Relaxed structures: GeSe2

In GeSe2, one Ge atom in 16 was replaced by Si, In or Bi. All runs used one cell of 48 atoms, in which the atoms and the lattice relaxed.

GeSe2 (I-42d), relaxed in r2SCAN+D3(BJ):
{"group": "I-42d", "cell": {"a": 5.809, "c": 9.62}, "sites": [["Ge", "4a", 0, 0, 0], ["Se", "8d", 0.2461, 0.75, 0.125]]}

Si substituting for Ge in GeSe2 (I-42d), 1 in 16, relaxed in r2SCAN:
{"group": "I-4", "cell": {"a": 11.912, "c": 19.013}, "sites": [["Ge", "2b", 0, 0, 0.5], ["Ge", "4f", 0, 0.5, 0.5002], ["Ge", "8g", 0.0002, 0.7498, 0.3752], ["Ge", "8g", 0.0014, 0.2483, 0.8758], ["Ge", "8g", 0.2493, 0.2497, 0.2495], ["Se", "8g", 0.1141, 0.8789, 0.9401], ["Se", "8g", 0.1185, 0.375, 0.4377], ["Se", "8g", 0.1186, 0.8751, 0.4375], ["Se", "8g", 0.119, 0.3751, 0.9375], ["Se", "8g", 0.1242, 0.6334, 0.8136], ["Se", "8g", 0.1245, 0.1316, 0.3124], ["Se", "8g", 0.1253, 0.6309, 0.313], ["Se", "8g", 0.1262, 0.1313, 0.8121], ["Si", "2a", 0, 0, 0]]}

Si substituting for Ge in GeSe2 (I-42d), 1 in 16, relaxed in PBEsol:
{"group": "I-4", "cell": {"a": 11.599, "c": 19.114}, "sites": [["Ge", "2b", 0, 0, 0.5], ["Ge", "4f", 0, 0.5, 0], ["Ge", "8g", 0.0001, 0.7499, 0.3751], ["Ge", "8g", 0.0015, 0.2486, 0.876], ["Ge", "8g", 0.2494, 0.2497, 0.2495], ["Se", "8g", 0.1205, 0.8788, 0.9404], ["Se", "8g", 0.1244, 0.3752, 0.1873], ["Se", "8g", 0.1244, 0.6266, 0.8138], ["Se", "8g", 0.1245, 0.6258, 0.5624], ["Se", "8g", 0.1247, 0.1248, 0.3124], ["Se", "8g", 0.1247, 0.8741, 0.1879], ["Se", "8g", 0.1248, 0.1252, 0.5626], ["Se", "8g", 0.125, 0.6253, 0.0625], ["Si", "2a", 0, 0, 0]]}

Si substituting for Ge in GeSe2 (I-42d), 1 in 16, relaxed in r2SCAN+D3(BJ):
{"group": "I-4", "cell": {"a": 11.618, "c": 19.175}, "sites": [["Ge", "2b", 0, 0, 0.5], ["Ge", "4f", 0, 0.5, 0.5003], ["Ge", "8g", 0.0002, 0.7497, 0.3752], ["Ge", "8g", 0.0015, 0.2484, 0.8758], ["Ge", "8g", 0.2494, 0.2497, 0.2495], ["Se", "8g", 0.1186, 0.8788, 0.9401], ["Se", "8g", 0.1232, 0.8751, 0.4375], ["Se", "8g", 0.1232, 0.3751, 0.4378], ["Se", "8g", 0.1238, 0.3752, 0.9375], ["Se", "8g", 0.1242, 0.6287, 0.8136], ["Se", "8g", 0.1246, 0.1271, 0.3125], ["Se", "8g", 0.1254, 0.6262, 0.3131], ["Se", "8g", 0.126, 0.1265, 0.812], ["Si", "2a", 0, 0, 0]]}

Si substituting for Ge in GeSe2 (I-42d), 1 in 16, relaxed in HSE06:
{"group": "I-4", "cell": {"a": 12.006, "c": 18.998}, "sites": [["Ge", "2b", 0, 0, 0.5], ["Ge", "4f", 0, 0.5, 0.5001], ["Ge", "8g", 0.0001, 0.7499, 0.3751], ["Ge", "8g", 0.0013, 0.2482, 0.876], ["Ge", "8g", 0.2494, 0.2496, 0.2495], ["Se", "8g", 0.112, 0.879, 0.9401], ["Se", "8g", 0.1163, 0.375, 0.4376], ["Se", "8g", 0.1163, 0.8751, 0.4375], ["Se", "8g", 0.1166, 0.375, 0.9376], ["Se", "8g", 0.1243, 0.6357, 0.8137], ["Se", "8g", 0.1245, 0.1338, 0.3124], ["Se", "8g", 0.1251, 0.6333, 0.3128], ["Se", "8g", 0.1261, 0.1336, 0.8122], ["Si", "2a", 0, 0, 0]]}

In substituting for Ge in GeSe2 (I-42d), 1 in 16, relaxed in r2SCAN:
{"group": "I-4", "cell": {"a": 11.836, "c": 19.306}, "sites": [["Ge", "2b", 0, 0, 0.5], ["Ge", "4f", 0, 0.5, 0.0004], ["Ge", "8g", 0.0014, 0.2494, 0.3743], ["Ge", "8g", 0.008, 0.7465, 0.8742], ["Ge", "8g", 0.2455, 0.2489, 0.7521], ["In", "2a", 0, 0, 0], ["Se", "8g", 0.1165, 0.3746, 0.9369], ["Se", "8g", 0.1185, 0.8736, 0.4379], ["Se", "8g", 0.1196, 0.3762, 0.4361], ["Se", "8g", 0.1203, 0.1315, 0.8152], ["Se", "8g", 0.1234, 0.6337, 0.3097], ["Se", "8g", 0.1243, 0.3742, 0.6919], ["Se", "8g", 0.1275, 0.1307, 0.3128], ["Se", "8g", 0.1323, 0.8629, 0.9341]]}

In substituting for Ge in GeSe2 (I-42d), 1 in 16, relaxed in PBEsol:
{"group": "I-4", "cell": {"a": 11.431, "c": 19.545}, "sites": [["Ge", "2b", 0, 0, 0.5], ["Ge", "4f", 0, 0.5, 0.0001], ["Ge", "8g", 0.0013, 0.2499, 0.3746], ["Ge", "8g", 0.0082, 0.747, 0.8743], ["Ge", "8g", 0.2464, 0.249, 0.7523], ["In", "2a", 0, 0, 0], ["Se", "8g", 0.1171, 0.374, 0.6918], ["Se", "8g", 0.1211, 0.1233, 0.8155], ["Se", "8g", 0.1222, 0.873, 0.6869], ["Se", "8g", 0.1226, 0.6247, 0.3092], ["Se", "8g", 0.1232, 0.628, 0.0637], ["Se", "8g", 0.1244, 0.3741, 0.9367], ["Se", "8g", 0.1267, 0.8723, 0.4387], ["Se", "8g", 0.1371, 0.1409, 0.0653]]}

In substituting for Ge in GeSe2 (I-42d), 1 in 16, relaxed in r2SCAN+D3(BJ):
{"group": "I-4", "cell": {"a": 11.511, "c": 19.533}, "sites": [["Ge", "2b", 0, 0, 0.5], ["Ge", "4f", 0, 0.5, 0.0001], ["Ge", "8g", 0.0011, 0.2497, 0.3745], ["Ge", "8g", 0.0078, 0.7466, 0.8742], ["Ge", "8g", 0.2463, 0.2489, 0.7521], ["In", "2a", 0, 0, 0], ["Se", "8g", 0.1198, 0.3734, 0.6914], ["Se", "8g", 0.1207, 0.1263, 0.815], ["Se", "8g", 0.1217, 0.3747, 0.9366], ["Se", "8g", 0.1229, 0.6278, 0.3096], ["Se", "8g", 0.1235, 0.6247, 0.0637], ["Se", "8g", 0.1238, 0.8732, 0.4382], ["Se", "8g", 0.1254, 0.8732, 0.6871], ["Se", "8g", 0.1373, 0.1375, 0.0658]]}

In substituting for Ge in GeSe2 (I-42d), 1 in 16, relaxed in HSE06:
{"group": "I-4", "cell": {"a": 11.956, "c": 19.24}, "sites": [["Ge", "2b", 0, 0, 0.5], ["Ge", "4f", 0, 0.5, 0.0005], ["Ge", "8g", 0.0013, 0.2494, 0.3743], ["Ge", "8g", 0.0076, 0.7462, 0.8741], ["Ge", "8g", 0.2455, 0.2491, 0.7519], ["In", "2a", 0, 0, 0], ["Se", "8g", 0.1141, 0.3746, 0.937], ["Se", "8g", 0.1159, 0.8739, 0.4377], ["Se", "8g", 0.1169, 0.376, 0.4362], ["Se", "8g", 0.1203, 0.1341, 0.8151], ["Se", "8g", 0.124, 0.6364, 0.3101], ["Se", "8g", 0.1251, 0.6266, 0.8078], ["Se", "8g", 0.1275, 0.1333, 0.3127], ["Se", "8g", 0.1294, 0.8632, 0.9339]]}

Bi substituting for Ge in GeSe2 (I-42d), 1 in 16, spin-polarized, relaxed in r2SCAN:
{"group": "I-4", "cell": {"a": 11.982, "c": 19.223}, "sites": [["Bi", "2a", 0, 0, 0], ["Ge", "2b", 0, 0, 0.5], ["Ge", "4f", 0, 0.5, 0.0021], ["Ge", "8g", 0.002, 0.2479, 0.3734], ["Ge", "8g", 0.0096, 0.7409, 0.8727], ["Ge", "8g", 0.2439, 0.2481, 0.7529], ["Se", "8g", 0.1131, 0.3746, 0.938], ["Se", "8g", 0.1157, 0.8744, 0.4373], ["Se", "8g", 0.1161, 0.1352, 0.8159], ["Se", "8g", 0.1167, 0.3753, 0.4352], ["Se", "8g", 0.1217, 0.6384, 0.308], ["Se", "8g", 0.1226, 0.3712, 0.6927], ["Se", "8g", 0.1304, 0.1324, 0.3131], ["Se", "8g", 0.1368, 0.8562, 0.9305]]}

Bi substituting for Ge in GeSe2 (I-42d), 1 in 16, spin-polarized, relaxed in PBEsol:
{"group": "I-4", "cell": {"a": 11.607, "c": 19.407}, "sites": [["Bi", "2a", 0, 0, 0], ["Ge", "2b", 0, 0, 0.5], ["Ge", "4f", 0, 0.5, 0.0023], ["Ge", "8g", 0.0016, 0.2477, 0.3735], ["Ge", "8g", 0.01, 0.7412, 0.873], ["Ge", "8g", 0.2446, 0.2487, 0.7531], ["Se", "8g", 0.1155, 0.3714, 0.6927], ["Se", "8g", 0.1168, 0.1283, 0.8162], ["Se", "8g", 0.1202, 0.374, 0.9382], ["Se", "8g", 0.1214, 0.6306, 0.3077], ["Se", "8g", 0.1238, 0.8736, 0.4378], ["Se", "8g", 0.124, 0.8703, 0.6869], ["Se", "8g", 0.1242, 0.3752, 0.435], ["Se", "8g", 0.1439, 0.1453, 0.0697]]}

Bi substituting for Ge in GeSe2 (I-42d), 1 in 16, spin-polarized, relaxed in r2SCAN+D3(BJ):
{"group": "I-4", "cell": {"a": 11.662, "c": 19.421}, "sites": [["Bi", "2a", 0, 0, 0], ["Ge", "2b", 0, 0, 0.5], ["Ge", "4f", 0, 0.5, 0.0022], ["Ge", "8g", 0.0018, 0.2478, 0.3735], ["Ge", "8g", 0.0096, 0.7409, 0.8728], ["Ge", "8g", 0.2445, 0.2482, 0.7529], ["Se", "8g", 0.1167, 0.1304, 0.8159], ["Se", "8g", 0.118, 0.3705, 0.6922], ["Se", "8g", 0.118, 0.3747, 0.9379], ["Se", "8g", 0.121, 0.8741, 0.4376], ["Se", "8g", 0.121, 0.6331, 0.3078], ["Se", "8g", 0.1218, 0.3754, 0.4351], ["Se", "8g", 0.1269, 0.8704, 0.6871], ["Se", "8g", 0.1422, 0.856, 0.9305]]}

Bi substituting for Ge in GeSe2 (I-42d), 1 in 16, spin-polarized, relaxed in HSE06:
{"group": "I-4", "cell": {"a": 12.092, "c": 19.204}, "sites": [["Bi", "2a", 0, 0, 0], ["Ge", "2b", 0, 0, 0.5], ["Ge", "4f", 0, 0.5, 0.0018], ["Ge", "8g", 0.0019, 0.2482, 0.3736], ["Ge", "8g", 0.009, 0.7409, 0.8723], ["Ge", "8g", 0.2442, 0.248, 0.7527], ["Se", "8g", 0.1109, 0.3748, 0.9378], ["Se", "8g", 0.1132, 0.8746, 0.4372], ["Se", "8g", 0.1142, 0.3753, 0.4355], ["Se", "8g", 0.1164, 0.1376, 0.8155], ["Se", "8g", 0.1225, 0.6405, 0.3086], ["Se", "8g", 0.1253, 0.3719, 0.6931], ["Se", "8g", 0.1302, 0.1353, 0.3132], ["Se", "8g", 0.1334, 0.8567, 0.9303]]}
